Relaxed structures: HfMoGe

Biaxial strain was applied to HfMoGe in the (010) plane. Positive strain is tensile. The atoms and the rest of the lattice relaxed, so that the only stress is the imposed one.

HfMoGe (Pnma), relaxed in SOGGA (VASP):
{"group": "Pnma", "cell": {"a": 6.935, "b": 3.483, "c": 8.255}, "sites": [["Ge", "4c", 0.2482, 0.75, 0.6384], ["Hf", "4c", 0.0487, 0.25, 0.8332], ["Mo", "4c", 0.1311, 0.25, 0.4373]]}

HfMoGe (Pnma), relaxed in r2SCAN+SOC (our DFT code):
{"group": "Pnma", "cell": {"a": 6.973, "b": 3.533, "c": 8.31}, "sites": [["Ge", "4c", 0.2485, 0.75, 0.6383], ["Hf", "4c", 0.0492, 0.25, 0.833], ["Mo", "4c", 0.1318, 0.25, 0.4382]]}

HfMoGe (Pnma), relaxed in BLYP (SIESTA):
{"group": "Pnma", "cell": {"a": 7.08, "b": 3.611, "c": 8.481}, "sites": [["Ge", "4c", 0.248, 0.25, 0.1398], ["Hf", "4c", 0.053, 0.25, 0.8341], ["Mo", "4c", 0.131, 0.25, 0.4397]]}

HfMoGe (Pnma), -1% biaxial strain in the (010) plane, relaxed in r2SCAN (our DFT code):
{"group": "Pnma", "cell": {"a": 6.909, "b": 3.573, "c": 8.232}, "sites": [["Ge", "4c", 0.2487, 0.75, 0.6394], ["Hf", "4c", 0.0487, 0.25, 0.8331], ["Mo", "4c", 0.132, 0.25, 0.4396]]}

HfMoGe (Pnma), -1% biaxial strain in the (010) plane, relaxed in PBEsol (our DFT code):
{"group": "Pnma", "cell": {"a": 6.877, "b": 3.541, "c": 8.188}, "sites": [["Ge", "4c", 0.2487, 0.75, 0.6396], ["Hf", "4c", 0.0483, 0.25, 0.8331], ["Mo", "4c", 0.1313, 0.25, 0.4393]]}

HfMoGe (Pnma), -1% biaxial strain in the (010) plane, relaxed in HSE06 (our DFT code):
{"group": "Pnma", "cell": {"a": 6.905, "b": 3.569, "c": 8.21}, "sites": [["Ge", "4c", 0.248, 0.75, 0.6389], ["Hf", "4c", 0.0491, 0.25, 0.8333], ["Mo", "4c", 0.1315, 0.25, 0.4398]]}

HfMoGe (Pnma), -1% biaxial strain in the (010) plane, relaxed in HISS (our DFT code):
{"group": "Pnma", "cell": {"a": 6.876, "b": 3.565, "c": 8.179}, "sites": [["Ge", "4c", 0.248, 0.75, 0.6387], ["Hf", "4c", 0.0495, 0.25, 0.8336], ["Mo", "4c", 0.1316, 0.25, 0.4401]]}

HfMoGe (Pnma), -0.5% biaxial strain in the (010) plane, relaxed in r2SCAN (our DFT code):
{"group": "Pnma", "cell": {"a": 6.944, "b": 3.551, "c": 8.274}, "sites": [["Ge", "4c", 0.2486, 0.75, 0.6388], ["Hf", "4c", 0.0491, 0.25, 0.833], ["Mo", "4c", 0.1318, 0.25, 0.4388]]}

HfMoGe (Pnma), -0.5% biaxial strain in the (010) plane, relaxed in PBEsol (our DFT code):
{"group": "Pnma", "cell": {"a": 6.912, "b": 3.519, "c": 8.23}, "sites": [["Ge", "4c", 0.2486, 0.75, 0.6391], ["Hf", "4c", 0.0487, 0.25, 0.8332], ["Mo", "4c", 0.1311, 0.25, 0.4385]]}

HfMoGe (Pnma), -0.5% biaxial strain in the (010) plane, relaxed in HSE06 (our DFT code):
{"group": "Pnma", "cell": {"a": 6.94, "b": 3.548, "c": 8.251}, "sites": [["Ge", "4c", 0.248, 0.75, 0.6383], ["Hf", "4c", 0.0496, 0.25, 0.8333], ["Mo", "4c", 0.1312, 0.25, 0.439]]}

HfMoGe (Pnma), -0.5% biaxial strain in the (010) plane, relaxed in HISS (our DFT code):
{"group": "Pnma", "cell": {"a": 6.911, "b": 3.544, "c": 8.221}, "sites": [["Ge", "4c", 0.248, 0.75, 0.6381], ["Hf", "4c", 0.0498, 0.25, 0.8336], ["Mo", "4c", 0.1313, 0.25, 0.4393]]}

HfMoGe (Pnma), +0.5% biaxial strain in the (010) plane, relaxed in r2SCAN (our DFT code):
{"group": "Pnma", "cell": {"a": 7.014, "b": 3.51, "c": 8.357}, "sites": [["Ge", "4c", 0.2485, 0.75, 0.6377], ["Hf", "4c", 0.0497, 0.25, 0.8331], ["Mo", "4c", 0.1314, 0.25, 0.4375]]}

HfMoGe (Pnma), +0.5% biaxial strain in the (010) plane, relaxed in PBEsol (our DFT code):
{"group": "Pnma", "cell": {"a": 6.981, "b": 3.478, "c": 8.312}, "sites": [["Ge", "4c", 0.2485, 0.75, 0.6381], ["Hf", "4c", 0.0494, 0.25, 0.8333], ["Mo", "4c", 0.1307, 0.25, 0.4371]]}

HfMoGe (Pnma), +0.5% biaxial strain in the (010) plane, relaxed in HSE06 (our DFT code):
{"group": "Pnma", "cell": {"a": 7.009, "b": 3.507, "c": 8.334}, "sites": [["Ge", "4c", 0.2479, 0.75, 0.6372], ["Hf", "4c", 0.0503, 0.25, 0.8333], ["Mo", "4c", 0.1308, 0.25, 0.4376]]}

HfMoGe (Pnma), +0.5% biaxial strain in the (010) plane, relaxed in HISS (our DFT code):
{"group": "Pnma", "cell": {"a": 6.98, "b": 3.502, "c": 8.303}, "sites": [["Ge", "4c", 0.2482, 0.75, 0.637], ["Hf", "4c", 0.0505, 0.25, 0.8335], ["Mo", "4c", 0.1307, 0.25, 0.4379]]}

HfMoGe (Pnma), +1% biaxial strain in the (010) plane, relaxed in r2SCAN (our DFT code):
{"group": "Pnma", "cell": {"a": 7.049, "b": 3.492, "c": 8.399}, "sites": [["Ge", "4c", 0.2484, 0.75, 0.6373], ["Hf", "4c", 0.05, 0.25, 0.8332], ["Mo", "4c", 0.1312, 0.25, 0.4369]]}

HfMoGe (Pnma), +1% biaxial strain in the (010) plane, relaxed in PBEsol (our DFT code):
{"group": "Pnma", "cell": {"a": 7.016, "b": 3.459, "c": 8.354}, "sites": [["Ge", "4c", 0.2483, 0.75, 0.6377], ["Hf", "4c", 0.0497, 0.25, 0.8334], ["Mo", "4c", 0.1304, 0.25, 0.4365]]}

HfMoGe (Pnma), +1% biaxial strain in the (010) plane, relaxed in SOGGA (VASP):
{"group": "Pnma", "cell": {"a": 7.004, "b": 3.445, "c": 8.338}, "sites": [["Ge", "4c", 0.2481, 0.75, 0.6375], ["Hf", "4c", 0.0493, 0.25, 0.8334], ["Mo", "4c", 0.1305, 0.25, 0.4361]]}

HfMoGe (Pnma), +1% biaxial strain in the (010) plane, relaxed in r2SCAN+SOC (our DFT code):
{"group": "Pnma", "cell": {"a": 7.042, "b": 3.494, "c": 8.393}, "sites": [["Ge", "4c", 0.2483, 0.75, 0.6374], ["Hf", "4c", 0.0499, 0.25, 0.8331], ["Mo", "4c", 0.1314, 0.25, 0.4369]]}

HfMoGe (Pnma), +1% biaxial strain in the (010) plane, relaxed in HSE06 (our DFT code):
{"group": "Pnma", "cell": {"a": 7.044, "b": 3.488, "c": 8.375}, "sites": [["Ge", "4c", 0.2479, 0.75, 0.6367], ["Hf", "4c", 0.0505, 0.25, 0.8334], ["Mo", "4c", 0.1305, 0.25, 0.437]]}

HfMoGe (Pnma), +1% biaxial strain in the (010) plane, relaxed in HISS (our DFT code):
{"group": "Pnma", "cell": {"a": 7.015, "b": 3.484, "c": 8.345}, "sites": [["Ge", "4c", 0.2481, 0.75, 0.6365], ["Hf", "4c", 0.0507, 0.25, 0.8334], ["Mo", "4c", 0.1304, 0.25, 0.4373]]}

HfMoGe (Pnma), +1% biaxial strain in the (010) plane, relaxed in BLYP (SIESTA):
{"group": "Pnma", "cell": {"a": 7.152, "b": 3.569, "c": 8.566}, "sites": [["Ge", "4c", 0.2481, 0.25, 0.1386], ["Hf", "4c", 0.0538, 0.25, 0.8341], ["Mo", "4c", 0.1308, 0.25, 0.4382]]}

HfMoGe (Pnma), +1% biaxial strain in the (010) plane, other dimensions held, relaxed in r2SCAN (our DFT code):
{"group": "Pnma", "cell": {"a": 7.049, "b": 3.53, "c": 8.399}, "sites": [["Ge", "4c", 0.2483, 0.75, 0.6377], ["Hf", "4c", 0.0499, 0.25, 0.833], ["Mo", "4c", 0.1314, 0.25, 0.4377]]}

HfMoGe (Pnma), +1% biaxial strain in the (010) plane, other dimensions held, relaxed in PBEsol (our DFT code):
{"group": "Pnma", "cell": {"a": 7.016, "b": 3.498, "c": 8.354}, "sites": [["Ge", "4c", 0.2483, 0.75, 0.6381], ["Hf", "4c", 0.0495, 0.25, 0.8333], ["Mo", "4c", 0.1307, 0.25, 0.4373]]}

HfMoGe (Pnma), +1% biaxial strain in the (010) plane, other dimensions held, relaxed in HSE06 (our DFT code):
{"group": "Pnma", "cell": {"a": 7.044, "b": 3.527, "c": 8.375}, "sites": [["Ge", "4c", 0.2477, 0.75, 0.6371], ["Hf", "4c", 0.0505, 0.25, 0.8332], ["Mo", "4c", 0.1308, 0.25, 0.4378]]}

HfMoGe (Pnma), +1% biaxial strain in the (010) plane, other dimensions held, relaxed in HISS (our DFT code):
{"group": "Pnma", "cell": {"a": 7.015, "b": 3.522, "c": 8.345}, "sites": [["Ge", "4c", 0.248, 0.75, 0.6369], ["Hf", "4c", 0.0508, 0.25, 0.8334], ["Mo", "4c", 0.1306, 0.25, 0.4381]]}
